Relaxed structures: AuGeBi

In AuGeBi, a fraction x of the Bi atoms was replaced by Sb. Every composition used one cell of 12 atoms with 4 of these sites, and the atoms and the lattice relaxed.

AuGeBi (P3m1), relaxed in r2SCAN (our DFT code):
{"group": "P3m1", "cell": {"a": 4.059, "c": 4.949}, "sites": [["Au", "1b", "1/3", "2/3", 0.9723], ["Bi", "1a", 0, 0, 0.3207], ["Ge", "1c", "2/3", "1/3", 0.7444]]}

AuGeBi (P3m1), relaxed in PBEsol (our DFT code):
{"group": "P3m1", "cell": {"a": 4.035, "c": 4.897}, "sites": [["Au", "1a", 0, 0, 0.9711], ["Bi", "1c", "2/3", "1/3", 0.3211], ["Ge", "1b", "1/3", "2/3", 0.7451]]}

AuGeBi (P3m1), relaxed in BEEF-vdW (VASP):
{"group": "P3m1", "cell": {"a": 4.151, "c": 5.048}, "sites": [["Au", "1a", 0, 0, 0.9716], ["Bi", "1c", "2/3", "1/3", 0.3241], ["Ge", "1b", "1/3", "2/3", 0.7416]]}

AuGeBi (P3m1), relaxed in HSE06 (our DFT code):
{"group": "P3m1", "cell": {"a": 4.075, "c": 4.906}, "sites": [["Au", "1a", 0, 0, 0.0285], ["Bi", "1b", "1/3", "2/3", 0.6829], ["Ge", "1c", "2/3", "1/3", 0.2513]]}

Au4Ge4Bi3Sb (P3m1), unstable to distortion according to a learned potential, relaxed in PBEsol (our DFT code):
{"group": "P3m1", "cell": {"a": 8.006, "c": 4.898}, "sites": [["Au", "1a", 0, 0, 0.9639], ["Au", "3d", 0.0047, 0.5024, 0.9814], ["Bi", "3d", 0.3308, 0.1654, 0.3238], ["Ge", "1c", "2/3", "1/3", 0.7558], ["Ge", "3d", 0.1699, 0.3399, 0.7334], ["Sb", "1b", "1/3", "2/3", 0.314]]}

Au4Ge4Bi3Sb (P3m1), unstable to distortion according to a learned potential, relaxed in BEEF-vdW (VASP):
{"group": "P3m1", "cell": {"a": 8.204, "c": 5.065}, "sites": [["Au", "1c", "2/3", "1/3", 0.0396], ["Au", "3d", 0.1639, 0.3278, 0.0155], ["Bi", "3d", 0.5019, 0.0039, 0.6681], ["Ge", "1b", "1/3", "2/3", 0.2501], ["Ge", "3d", 0.3221, 0.161, 0.2799], ["Sb", "1a", 0, 0, 0.6706]]}

Au4Ge4Bi3Sb (P3m1), unstable to distortion according to a learned potential, relaxed in HSE06 (our DFT code):
{"group": "P3m1", "cell": {"a": 8.077, "c": 4.905}, "sites": [["Au", "1a", 0, 0, 0.9632], ["Au", "3d", 0.5023, 0.0046, 0.9828], ["Bi", "3d", 0.1651, 0.3303, 0.3214], ["Ge", "1b", "1/3", "2/3", 0.7602], ["Ge", "3d", 0.3407, 0.1704, 0.7341], ["Sb", "1c", "2/3", "1/3", 0.3111]]}

Au2Ge2BiSb (Pm), relaxed in r2SCAN (our DFT code):
{"group": "Pm", "cell": {"a": 4.978, "b": 3.973, "c": 6.895, "beta": 90.16}, "sites": [["Au", "1a", 0.0221, 0, 0.0062], ["Au", "1b", 0.0097, 0.5, 0.4937], ["Bi", "1b", 0.6718, 0.5, 0.8332], ["Ge", "1a", 0.2575, 0, 0.663], ["Ge", "1b", 0.2852, 0.5, 0.1737], ["Sb", "1a", 0.6791, 0, 0.3302]]}

Au2Ge2BiSb (Pm), relaxed in PBEsol (our DFT code):
{"group": "Pm", "cell": {"a": 4.918, "b": 3.956, "c": 6.868, "beta": 90.12}, "sites": [["Au", "1a", 0.0099, 0, 0.4941], ["Au", "1b", 0.0242, 0.5, 0.0058], ["Bi", "1a", 0.6731, 0, 0.8337], ["Ge", "1a", 0.2806, 0, 0.1735], ["Ge", "1b", 0.2561, 0.5, 0.6625], ["Sb", "1b", 0.6815, 0.5, 0.3304]]}

Au2Ge2BiSb (Pm), relaxed in BEEF-vdW (VASP):
{"group": "Pm", "cell": {"a": 5.114, "b": 4.033, "c": 7.04, "beta": 90.09}, "sites": [["Au", "1a", 0.977, 0, 0.0077], ["Au", "1b", 0.9922, 0.5, 0.4919], ["Bi", "1b", 0.3315, 0.5, 0.833], ["Ge", "1a", 0.7389, 0, 0.6619], ["Ge", "1b", 0.7062, 0.5, 0.1756], ["Sb", "1a", 0.3288, 0, 0.3299]]}

Au2Ge2BiSb (Pm), relaxed in HSE06 (our DFT code):
{"group": "Pm", "cell": {"a": 4.907, "b": 3.995, "c": 6.95, "beta": 90.17}, "sites": [["Au", "1a", 0.0088, 0, 0.4943], ["Au", "1b", 0.0237, 0.5, 0.0057], ["Bi", "1a", 0.6748, 0, 0.8333], ["Ge", "1a", 0.281, 0, 0.175], ["Ge", "1b", 0.2519, 0.5, 0.6628], ["Sb", "1b", 0.6851, 0.5, 0.3288]]}

Au4Ge4BiSb3 (P3m1), relaxed in PBEsol (our DFT code):
{"group": "P3m1", "cell": {"a": 7.853, "c": 4.917}, "sites": [["Au", "1a", 0, 0, 0.9975], ["Au", "3d", 0.5034, 0.0067, 0.9847], ["Bi", "1b", "1/3", "2/3", 0.328], ["Ge", "1c", "2/3", "1/3", 0.7074], ["Ge", "3d", 0.1641, 0.3282, 0.7314], ["Sb", "3d", 0.3342, 0.1671, 0.3226]]}

Au4Ge4BiSb3 (P3m1), relaxed in BEEF-vdW (VASP):
{"group": "P3m1", "cell": {"a": 8.068, "c": 5.05}, "sites": [["Au", "1a", 0, 0, 0.9997], ["Au", "3d", 0.5041, 0.0082, 0.0143], ["Bi", "1b", "1/3", "2/3", 0.6676], ["Ge", "1c", "2/3", "1/3", 0.3058], ["Ge", "3d", 0.1629, 0.3257, 0.2777], ["Sb", "3d", 0.3338, 0.1669, 0.6672]]}

Au4Ge4BiSb3 (P3m1), relaxed in HSE06 (our DFT code):
{"group": "P3m1", "cell": {"a": 7.901, "c": 4.937}, "sites": [["Au", "1b", "1/3", "2/3", 0.0007], ["Au", "3d", 0.326, 0.163, 0.0137], ["Bi", "1c", "2/3", "1/3", 0.6729], ["Ge", "1a", 0, 0, 0.298], ["Ge", "3d", 0.0057, 0.5028, 0.2697], ["Sb", "3d", 0.1662, 0.3324, 0.6764]]}

AuGeSb (P3m1), relaxed in r2SCAN (our DFT code):
{"group": "P3m1", "cell": {"a": 3.906, "c": 4.972}, "sites": [["Au", "1b", "1/3", "2/3", 0.0065], ["Ge", "1c", "2/3", "1/3", 0.285], ["Sb", "1a", 0, 0, 0.6712]]}

AuGeSb (P3m1), relaxed in BEEF-vdW (VASP):
{"group": "P3m1", "cell": {"a": 4.002, "c": 5.033}, "sites": [["Au", "1b", "1/3", "2/3", 0.9943], ["Ge", "1c", "2/3", "1/3", 0.7098], ["Sb", "1a", 0, 0, 0.3333]]}

AuGeSb (P3m1), relaxed in HSE06 (our DFT code):
{"group": "P3m1", "cell": {"a": 3.898, "c": 4.969}, "sites": [["Au", "1b", "1/3", "2/3", 0.0057], ["Ge", "1c", "2/3", "1/3", 0.2856], ["Sb", "1a", 0, 0, 0.6714]]}
